Crystal record: NaLiNb2Se6 (R32)

This crystal was modelled from KLiNb2O6 (R32; itself made from LiNbO3 by substitution) by replacing K by Na, then replacing O by Se.

Method
Quantum ESPRESSO relaxed the cell in PBE, with GBRV 1.5 ultrasoft PBE pseudopotentials, cutoffs of 40 Ry for the orbitals and 320 Ry for the density, and Gaussian smearing of 0.1 eV. A copy was also relaxed with the machine-learned potential SevenNet-0.

Computing times, on virtual CPUs of a shared server
Method | k-points | One run
PBE (Quantum ESPRESSO) | 6×6×6 | 1.7 min on 8 CPUs
SevenNet-0 | n/a | under 1 s on 1 CPU
One run is the wall time to compute the 10-atom cell from scratch, at fixed geometry with those k-points, plus any analysis of its bands, orbitals and charges, which differs between methods.

A machine-learned potential finds that this structure, once disturbed, distorts and gains at least 54 meV per atom. The density of states is a broadened average over interpolated bands, and can be 20% or more from the value at the Fermi level itself. The orbitals' densities at the program's own Fermi level add up to more than the PBE density of states. Two such values in three are over 10% too low, and some by half.

Structure
The crystal is trigonal, R32 (No. 155, hexagonal axes), with a = 6.934 Å, c = 17.085 Å. Its sites are Li 3a (0, 0, 0); Se 9e (0, 0.4079, 1/2), 9d (0, 0.6285, 0); Na 3b (0, 0, 1/2); Nb 6c (0, 0, 0.2506).

Stability
At 0 K, SevenNet-0 finds it unstable, with imaginary vibration at the zone centre (down to 130i cm⁻¹).

Properties
Property | Method and value
Formation energy (eV/atom) | PBE gives −0.705, SevenNet-0 gives −0.710
Volume per atom (Å³) | PBE gives 23.71, SevenNet-0 gives 24.71
Density of states at E_F (states/eV per atom) | PBE gives 0.20

It has no band gap in PBE, and the states at the Fermi level are mainly Se p and Nb d.